Relaxed structures: Mg2CdZn3Te6

The amount of Sb in Mg2CdZn3Te6 was varied, by putting it in place of one Te atom (site 4 of 6) in cells of 48 and 12 atoms. In each cell the atoms and the lattice relaxed.

Sb substituting for Te (site 4 of 6) in Mg2CdZn3Te6 (P3m1), 4.17% Sb, spin-polarized, relaxed in PBEsol (VASP):
{"group": "P3m1", "cell": {"a": 8.81, "c": 21.911}, "sites": [["Cd", "1b", "1/3", "2/3", 0.5832], ["Cd", "3d", 0.3325, 0.1662, 0.5794], ["Mg", "1a", 0, 0, 0.7547], ["Mg", "1b", "1/3", "2/3", 0.0877], ["Mg", "3d", 0.3342, 0.1671, 0.0868], ["Mg", "3d", 0.5011, 0.0021, 0.7549], ["Sb", "1a", 0, 0, 0.3717], ["Te", "1a", 0, 0, 0.8821], ["Te", "1b", "1/3", "2/3", 0.2152], ["Te", "1b", "1/3", "2/3", 0.7097], ["Te", "1c", "2/3", "1/3", 0.0392], ["Te", "1c", "2/3", "1/3", 0.5293], ["Te", "3d", 0.001, 0.5005, 0.3729], ["Te", "3d", 0.1668, 0.3336, 0.04], ["Te", "3d", 0.1683, 0.3367, 0.5296], ["Te", "3d", 0.333, 0.1665, 0.7069], ["Te", "3d", 0.3338, 0.1669, 0.2139], ["Te", "3d", 0.5, 0.0001, 0.8821], ["Zn", "1a", 0, 0, 0.2548], ["Zn", "1c", "2/3", "1/3", 0.4087], ["Zn", "1c", "2/3", "1/3", 0.9197], ["Zn", "3d", 0.1631, 0.3262, 0.4092], ["Zn", "3d", 0.1667, 0.3334, 0.9201], ["Zn", "3d", 0.5009, 0.0017, 0.2523]]}

Sb substituting for Te (site 4 of 6) in Mg2CdZn3Te6 (P3m1), 16.7% Sb, relaxed in PBEsol (VASP):
12
Lattice="4.3958 0 0 -2.1979 3.8069 0 0 0 21.9274" pbc="T T T"
Te 0 2.538 0.876
Mg 2.198 1.269 1.917
Te 2.198 1.269 4.7
Zn 0 0 5.555
Sb 0 0 8.155
Zn 0 2.538 8.963
Te 0 2.538 11.6
Cd 2.198 1.269 12.724
Te 2.198 1.269 15.518
Mg 0 0 16.552
Te 0 0 19.345
Zn 0 2.538 20.176
